Relaxed structures: Co2PtCu4

The amount of Ag in strained Co2PtCu4 was varied, by putting it in place of one Cu atom (site 2 of 4) in cells of 28 and 7 atoms. In each cell the atoms and the lattice normal to the strained plane relaxed.

Co2PtCu4 (R3m), under -3.6% of biaxial strain in the (0001) plane, spin-polarized, relaxed in PBEsol:
{"group": "R3m", "cell": {"a": 2.485, "c": 44.412}, "sites": [["Co", "3a", 0, 0, 0.5687], ["Co", "3a", 0, 0, 0.7159], ["Cu", "3a", 0, 0, 0.0032], ["Cu", "3a", 0, 0, 0.1424], ["Cu", "3a", 0, 0, 0.4289], ["Cu", "3a", 0, 0, 0.8559], ["Pt", "3a", 0, 0, 0.285]]}

Ag substituting for Cu (site 2 of 4) in Co2PtCu4 (R3m), under -3.6% of biaxial strain in the (0001) plane, 6.25% Ag, spin-polarized, relaxed in PBEsol:
{"group": "R3m", "cell": {"a": 4.97, "c": 44.862}, "sites": [["Ag", "3a", 0, 0, 0.4294], ["Co", "3a", 0, 0, 0.5689], ["Co", "3a", 0, 0, 0.7153], ["Co", "9b", 0.0053, 0.5026, 0.7143], ["Co", "9b", 0.1671, 0.3342, 0.9025], ["Cu", "3a", 0, 0, 0.002], ["Cu", "3a", 0, 0, 0.1424], ["Cu", "3a", 0, 0, 0.8572], ["Cu", "9b", 0.0002, 0.5001, 0.4285], ["Cu", "9b", 0.0011, 0.5005, 0.8567], ["Cu", "9b", 0.1671, 0.3341, 0.3359], ["Cu", "9b", 0.1688, 0.3375, 0.4774], ["Pt", "3a", 0, 0, 0.2852], ["Pt", "9b", 0.0002, 0.5001, 0.2846]]}

Ag substituting for Cu (site 2 of 4) in Co2PtCu4 (R3m), under -3.6% of biaxial strain in the (0001) plane, 25% Ag, spin-polarized, relaxed in PBEsol:
7
Lattice="1.2426 -2.1522 0 -1.2426 -2.1522 0 0 1.4348 -15.354" pbc="T T T"
Cu 0 -2.87 -15.33
Co 0 0 -13.292
Ag 0 -1.435 -10.944
Cu 0 -2.87 -8.592
Cu 0 0 -6.52
Co 0 -1.435 -4.47
Pt 0 -2.87 -2.267
